Relaxed structures: SrAl2TiO6

In SrAl2TiO6, every Ti atom was replaced by Zr, Sn, Hf or Pb. Each began in the structure of SrAl2TiO6, and the atoms and the lattice relaxed within its symmetry.

SrAl2PbO6 (I-42m), unstable to distortion according to a learned potential, relaxed in PBEsol (GPAW):
{"group": "I-42m", "cell": {"a": 5.304, "c": 7.552}, "sites": [["Al", "4d", 0, 0.5, 0.25], ["O", "4c", 0, 0.5, 0], ["O", "8i", 0.1896, 0.1896, 0.775], ["Pb", "2a", 0, 0, 0], ["Sr", "2b", 0, 0, 0.5]]}

SrAl2PbO6 (I-42m), held on the lattice of SrAl2TiO6, relaxed in r2SCAN (VASP):
{"group": "I-42m", "cell": {"a": 5.198, "c": 7.32}, "sites": [["Al", "4d", 0, 0.5, 0.25], ["O", "4c", 0, 0.5, 0], ["O", "8i", 0.1932, 0.1932, 0.7734], ["Pb", "2a", 0, 0, 0], ["Sr", "2b", 0, 0, 0.5]]}

SrAl2PbO6 (I-42m), held on the lattice of SrAl2TiO6, relaxed in PBEsol (GPAW):
{"group": "I-42m", "cell": {"a": 5.193, "c": 7.352}, "sites": [["Al", "4d", 0, 0.5, 0.25], ["O", "4c", 0, 0.5, 0], ["O", "8i", 0.191, 0.191, 0.7739], ["Pb", "2a", 0, 0, 0], ["Sr", "2b", 0, 0, 0.5]]}
